Relaxed structures: LiNbO2

In LiNbO2, one Nb atom in 13 was replaced by Ti, Mo or Ta. All runs used one cell of 52 atoms, in which the atoms and the lattice relaxed.

Ti substituting for Nb in LiNbO2 (R3m), 1 in 13, relaxed in r2SCAN:
{"group": "R3", "cell": {"a": 10.442, "c": 15.842}, "sites": [["Li", "3a", 0, 0, 0.0726], ["Li", "9b", 0.0266, 0.4357, 0.7437], ["Li", "9b", 0.0518, 0.8715, 0.4107], ["Li", "9b", 0.1031, 0.7449, 0.7439], ["Li", "9b", 0.1761, 0.0502, 0.7459], ["Nb", "9b", 0.0267, 0.4371, 0.572], ["Nb", "9b", 0.0511, 0.8716, 0.2386], ["Nb", "9b", 0.1031, 0.7427, 0.5721], ["Nb", "9b", 0.1796, 0.0509, 0.5724], ["O", "3a", 0, 0, 0.4887], ["O", "3a", 0, 0, 0.6556], ["O", "9b", 0.0251, 0.4359, 0.3223], ["O", "9b", 0.0255, 0.436, 0.1549], ["O", "9b", 0.0506, 0.8738, 0.9868], ["O", "9b", 0.0507, 0.8734, 0.823], ["O", "9b", 0.1021, 0.7435, 0.3219], ["O", "9b", 0.1026, 0.7437, 0.155], ["O", "9b", 0.1797, 0.0515, 0.3218], ["O", "9b", 0.1798, 0.0515, 0.1549], ["Ti", "3a", 0, 0, 0.9051]]}

Ti substituting for Nb in LiNbO2 (R3m), 1 in 13, relaxed in PBEsol:
{"group": "R3", "cell": {"a": 10.403, "c": 15.782}, "sites": [["Li", "3a", 0, 0, 0.3121], ["Li", "9b", 0.0249, 0.5885, 0.974], ["Li", "9b", 0.0502, 0.1762, 0.6387], ["Li", "9b", 0.1028, 0.3601, 0.9743], ["Li", "9b", 0.1804, 0.1285, 0.9739], ["Nb", "9b", 0.027, 0.5906, 0.1459], ["Nb", "9b", 0.051, 0.1797, 0.8123], ["Nb", "9b", 0.1038, 0.3601, 0.1459], ["Nb", "9b", 0.1795, 0.1283, 0.1461], ["O", "3a", 0, 0, 0.7292], ["O", "3a", 0, 0, 0.8958], ["O", "9b", 0.0253, 0.5898, 0.3962], ["O", "9b", 0.0256, 0.5896, 0.5627], ["O", "9b", 0.0515, 0.1797, 0.2295], ["O", "9b", 0.0515, 0.1797, 0.0629], ["O", "9b", 0.1025, 0.3584, 0.3959], ["O", "9b", 0.1026, 0.3589, 0.5628], ["O", "9b", 0.1768, 0.1262, 0.3979], ["O", "9b", 0.1774, 0.1267, 0.5615], ["Ti", "3a", 0, 0, 0.4796]]}

Mo substituting for Nb in LiNbO2 (R3m), 1 in 13, spin-polarized, relaxed in r2SCAN:
{"group": "R3", "cell": {"a": 10.413, "c": 15.932}, "sites": [["Li", "3a", 0, 0, 0.3088], ["Li", "9b", 0.0259, 0.5892, 0.9744], ["Li", "9b", 0.0511, 0.1785, 0.6411], ["Li", "9b", 0.1016, 0.359, 0.974], ["Li", "9b", 0.1799, 0.1284, 0.9741], ["Mo", "3a", 0, 0, 0.479], ["Nb", "9b", 0.0271, 0.5904, 0.1458], ["Nb", "9b", 0.051, 0.1795, 0.8126], ["Nb", "9b", 0.1035, 0.3603, 0.1457], ["Nb", "9b", 0.1797, 0.1289, 0.1458], ["O", "3a", 0, 0, 0.7292], ["O", "3a", 0, 0, 0.8965], ["O", "9b", 0.0259, 0.5905, 0.563], ["O", "9b", 0.0261, 0.5907, 0.3959], ["O", "9b", 0.0511, 0.1801, 0.0625], ["O", "9b", 0.0511, 0.1801, 0.2294], ["O", "9b", 0.1025, 0.3584, 0.5634], ["O", "9b", 0.1027, 0.3586, 0.3953], ["O", "9b", 0.1779, 0.127, 0.3948], ["O", "9b", 0.178, 0.127, 0.5638]]}

Mo substituting for Nb in LiNbO2 (R3m), 1 in 13, spin-polarized, relaxed in PBEsol:
{"group": "R3", "cell": {"a": 10.37, "c": 15.88}, "sites": [["Li", "3a", 0, 0, 0.2298], ["Li", "9b", 0.0256, 0.4349, 0.8979], ["Li", "9b", 0.0515, 0.8717, 0.5643], ["Li", "9b", 0.1034, 0.7442, 0.8974], ["Li", "9b", 0.1788, 0.0512, 0.8972], ["Mo", "3a", 0, 0, 0.0595], ["Nb", "9b", 0.027, 0.4367, 0.7261], ["Nb", "9b", 0.0508, 0.8711, 0.3927], ["Nb", "9b", 0.1035, 0.743, 0.7259], ["Nb", "9b", 0.1795, 0.051, 0.7258], ["O", "3a", 0, 0, 0.6421], ["O", "3a", 0, 0, 0.8091], ["O", "9b", 0.0251, 0.4358, 0.3085], ["O", "9b", 0.0254, 0.4361, 0.4764], ["O", "9b", 0.0508, 0.8734, 0.1434], ["O", "9b", 0.0509, 0.8734, 0.975], ["O", "9b", 0.1019, 0.7428, 0.3089], ["O", "9b", 0.102, 0.7425, 0.4758], ["O", "9b", 0.1802, 0.0511, 0.4759], ["O", "9b", 0.1802, 0.0512, 0.3092]]}

Ta substituting for Nb in LiNbO2 (R3m), 1 in 13, relaxed in r2SCAN:
{"group": "R3", "cell": {"a": 10.439, "c": 15.908}, "sites": [["Li", "3a", 0, 0, 0.9222], ["Li", "9b", 0.0251, 0.5892, 0.5895], ["Li", "9b", 0.0515, 0.18, 0.2566], ["Li", "9b", 0.1024, 0.3587, 0.5894], ["Li", "9b", 0.1793, 0.1281, 0.5896], ["Nb", "9b", 0.0254, 0.589, 0.7612], ["Nb", "9b", 0.0517, 0.1795, 0.428], ["Nb", "9b", 0.1019, 0.359, 0.7612], ["Nb", "9b", 0.1795, 0.1284, 0.7612], ["O", "3a", 0, 0, 0.3447], ["O", "3a", 0, 0, 0.5118], ["O", "9b", 0.0254, 0.59, 0.1786], ["O", "9b", 0.0257, 0.5901, 0.011], ["O", "9b", 0.0513, 0.1796, 0.8451], ["O", "9b", 0.0513, 0.1796, 0.6777], ["O", "9b", 0.1026, 0.3596, 0.1785], ["O", "9b", 0.1028, 0.3597, 0.011], ["O", "9b", 0.1769, 0.1263, 0.0115], ["O", "9b", 0.177, 0.1264, 0.1781], ["Ta", "3a", 0, 0, 0.0946]]}

Ta substituting for Nb in LiNbO2 (R3m), 1 in 13, relaxed in PBEsol:
{"group": "R3", "cell": {"a": 10.4, "c": 15.851}, "sites": [["Li", "3a", 0, 0, 0.3067], ["Li", "9b", 0.0252, 0.5893, 0.9741], ["Li", "9b", 0.0515, 0.1801, 0.6412], ["Li", "9b", 0.1025, 0.3588, 0.9741], ["Li", "9b", 0.1793, 0.1281, 0.9742], ["Nb", "9b", 0.0254, 0.5891, 0.1459], ["Nb", "9b", 0.0517, 0.1795, 0.8126], ["Nb", "9b", 0.102, 0.3589, 0.1459], ["Nb", "9b", 0.1795, 0.1284, 0.1458], ["O", "3a", 0, 0, 0.7294], ["O", "3a", 0, 0, 0.8962], ["O", "9b", 0.0255, 0.5899, 0.563], ["O", "9b", 0.0257, 0.5901, 0.3958], ["O", "9b", 0.0512, 0.1796, 0.2296], ["O", "9b", 0.0513, 0.1796, 0.0625], ["O", "9b", 0.1026, 0.3595, 0.563], ["O", "9b", 0.1027, 0.3596, 0.3958], ["O", "9b", 0.1774, 0.1267, 0.3962], ["O", "9b", 0.1774, 0.1267, 0.5627], ["Ta", "3a", 0, 0, 0.4792]]}
